Relaxed structures: FeCo4

Films of FeCo4 with (100) faces were cut to different thicknesses. Each has the bulk's composition, and bare surfaces. Indices refer to the conventional cell of the ordered crystal (C2/m). On the cubic axes of the simpler crystal in which Fe and Co aren't told apart, (100) is of the type {211}. The in-plane lattice was held at the bulk's, and all atoms relaxed.

FeCo4 (C2/m), spin-polarized, relaxed in PBEsol (GPAW):
{"group": "C2/m", "cell": {"a": 8.177, "b": 2.473, "c": 6.058, "beta": 119.3}, "sites": [["Co", "4i", 0.1023, 0, 0.4054], ["Co", "4i", 0.1957, 0.5, 0.7963], ["Fe", "2b", 0, 0.5, 0]]}

The (100) surface of FeCo4 (C2/m), 3.6 Å film, spin-polarized, relaxed in PBEsol (GPAW):
5
Lattice="6.0581 0 0 0 2.4739 0 0 0 15.7806" pbc="T T F"
Co 6.039 0 6.585
Co 4.053 1.237 7.194
Fe 2.001 0 7.89
Co 6.007 1.237 8.587
Co 4.022 0 9.195

The (100) surface of FeCo4 (C2/m), 7.1 Å film, spin-polarized, relaxed in PBEsol (GPAW):
10
Lattice="6.0581 0 0 0 2.4739 0 0 0 19.3312" pbc="T T F"
Co 5.988 0 6.569
Co 4.04 1.237 7.251
Fe 1.996 0 7.787
Co 6.021 1.237 8.611
Co 4.017 0 9.319
Co 1.986 1.237 10.013
Co 6.041 0 10.721
Fe 4.007 1.237 11.544
Co 1.964 0 12.081
Co 0.016 1.237 12.763

The (100) surface of FeCo4 (C2/m), 10.7 Å film, spin-polarized, relaxed in PBEsol (GPAW):
15
Lattice="6.0581 0 0 0 2.4739 0 0 0 22.8819" pbc="T T F"
Co 6.015 0 6.567
Co 4.059 1.237 7.213
Fe 2.014 0 7.789
Co 6.024 1.237 8.616
Co 4.016 0 9.272
Co 1.979 1.237 10.014
Co 6.044 0 10.735
Fe 4.002 1.237 11.441
Co 1.961 0 12.147
Co 6.025 1.237 12.868
Co 3.989 0 13.61
Co 1.981 1.237 14.266
Fe 5.99 0 15.093
Co 3.946 1.237 15.669
Co 1.99 0 16.315
